Relaxed structures: TiCr2

Hydrostatic pressure was applied to TiCr2. The atoms and the lattice relaxed at each pressure.

TiCr2 (Fd-3m), relaxed in r2SCAN-L (VASP):
{"group": "Fd-3m", "origin": 2, "cell": {"a": 6.812}, "sites": [["Cr", "16c", 0, 0, 0], ["Ti", "8b", 0.125, 0.125, 0.625]]}

TiCr2 (Fd-3m), at 4 GPa, relaxed in r2SCAN (VASP):
{"group": "Fd-3m", "origin": 2, "cell": {"a": 6.767}, "sites": [["Cr", "16c", 0, 0, 0], ["Ti", "8b", 0.125, 0.125, 0.625]]}

TiCr2 (Fd-3m), at 4 GPa, relaxed in PBEsol (Quantum ESPRESSO):
{"group": "Fd-3m", "origin": 2, "cell": {"a": 6.738}, "sites": [["Cr", "16d", 0, 0, 0.5], ["Ti", "8a", 0.125, 0.125, 0.125]]}

TiCr2 (Fd-3m), at 4 GPa, relaxed in r2SCAN-L (VASP):
{"group": "Fd-3m", "origin": 2, "cell": {"a": 6.77}, "sites": [["Cr", "16d", 0, 0, 0.5], ["Ti", "8a", 0.125, 0.125, 0.125]]}

TiCr2 (Fd-3m), at 8 GPa, relaxed in r2SCAN (VASP):
{"group": "Fd-3m", "origin": 2, "cell": {"a": 6.729}, "sites": [["Cr", "16d", 0, 0, 0.5], ["Ti", "8a", 0.125, 0.125, 0.125]]}

TiCr2 (Fd-3m), at 8 GPa, relaxed in PBEsol (Quantum ESPRESSO):
{"group": "Fd-3m", "origin": 2, "cell": {"a": 6.7}, "sites": [["Cr", "16c", 0, 0, 0], ["Ti", "8b", 0.125, 0.125, 0.625]]}

TiCr2 (Fd-3m), at 8 GPa, relaxed in r2SCAN-L (VASP):
{"group": "Fd-3m", "origin": 2, "cell": {"a": 6.732}, "sites": [["Cr", "16c", 0, 0, 0], ["Ti", "8b", 0.125, 0.125, 0.625]]}

TiCr2 (Fd-3m), at 12 GPa, relaxed in r2SCAN (VASP):
{"group": "Fd-3m", "origin": 2, "cell": {"a": 6.694}, "sites": [["Cr", "16d", 0, 0, 0.5], ["Ti", "8a", 0.125, 0.125, 0.125]]}

TiCr2 (Fd-3m), at 12 GPa, relaxed in PBEsol (Quantum ESPRESSO):
{"group": "Fd-3m", "origin": 2, "cell": {"a": 6.665}, "sites": [["Cr", "16c", 0, 0, 0], ["Ti", "8b", 0.125, 0.125, 0.625]]}

TiCr2 (Fd-3m), at 12 GPa, relaxed in r2SCAN-L (VASP):
{"group": "Fd-3m", "origin": 2, "cell": {"a": 6.696}, "sites": [["Cr", "16c", 0, 0, 0], ["Ti", "8b", 0.125, 0.125, 0.625]]}

TiCr2 (Fd-3m), at 16 GPa, relaxed in r2SCAN (VASP):
{"group": "Fd-3m", "origin": 2, "cell": {"a": 6.661}, "sites": [["Cr", "16d", 0, 0, 0.5], ["Ti", "8a", 0.125, 0.125, 0.125]]}

TiCr2 (Fd-3m), at 16 GPa, relaxed in PBEsol (Quantum ESPRESSO):
{"group": "Fd-3m", "origin": 2, "cell": {"a": 6.632}, "sites": [["Cr", "16c", 0, 0, 0], ["Ti", "8b", 0.125, 0.125, 0.625]]}

TiCr2 (Fd-3m), at 16 GPa, relaxed in r2SCAN-L (VASP):
{"group": "Fd-3m", "origin": 2, "cell": {"a": 6.662}, "sites": [["Cr", "16c", 0, 0, 0], ["Ti", "8b", 0.125, 0.125, 0.625]]}
